Relaxed structures: TiSiN2O

The amount of F in TiSiN2O was varied, by putting it in place of one O atom (next to 2 Ti) in cells of 30 and 20 atoms. In each cell the atoms and the lattice relaxed.

F substituting for O (next to 2 Ti) in TiSiN2O (Cm), 16.7% F, relaxed in PBE (Quantum ESPRESSO):
30
Lattice="-4.8175 -4.9925 -2.2936 4.8175 -4.9925 -2.2936 0 -5.7009 5.7024" pbc="T T T"
O 0 -8.497 -3.777
N -2.36 -8.139 -2.259
N 2.36 -8.139 -2.259
N -2.87 -5.509 -1.611
N 2.87 -5.509 -1.611
Si -3.194 -3.847 -1.406
Si 3.194 -3.847 -1.406
O 0 -6.491 -1.108
F 0 -11.624 -0.779
Ti -1.733 -6.726 -0.657
Ti 1.733 -6.726 -0.657
N -2.468 -8.379 0.401
N 2.468 -8.379 0.401
N -1.906 -5.772 1.061
N 1.906 -5.772 1.061
O 0 -3.743 1.219
Si -1.614 -4.094 1.266
Si 1.614 -4.094 1.266
N -1.91 -10.986 1.419
N 1.91 -10.986 1.419
O 0 -8.978 1.55
Si -1.615 -9.315 1.627
Si 1.615 -9.315 1.627
Ti -2.985 -6.933 2.063
Ti 2.985 -6.933 2.063
Ti -3.086 -12.177 2.421
Ti 3.086 -12.177 2.421
N -2.332 -8.597 3.068
N 2.332 -8.597 3.068
O 0 -6.93 4.26

F substituting for O (next to 2 Ti) in TiSiN2O (Cm), 25% F, relaxed in PBE (Quantum ESPRESSO):
20
Lattice="0 0.4623 -5.3164 -4.8177 0.2312 -2.6582 0 10.447 -0.723" pbc="T T T"
Si -3.198 7.043 -7.485
Si -3.217 1.844 -7.048
N -2.549 7.763 -6.009
N -2.445 2.539 -5.63
N -1.833 10.377 -5.321
N -1.944 5.15 -5.016
O 0 7.166 -4.98
Si -1.62 6.812 -4.826
Si -1.6 1.613 -4.39
O 0 2.005 -4.432
Ti -2.963 9.186 -4.386
Ti -3.089 3.967 -4.025
N -2.268 7.531 -3.351
N -2.373 2.308 -2.972
N -2.984 10.146 -2.663
N -2.873 4.919 -2.358
F 0 9.286 -2.21
O 0 3.973 -1.834
Ti -1.855 8.955 -1.728
Ti -1.729 3.735 -1.367
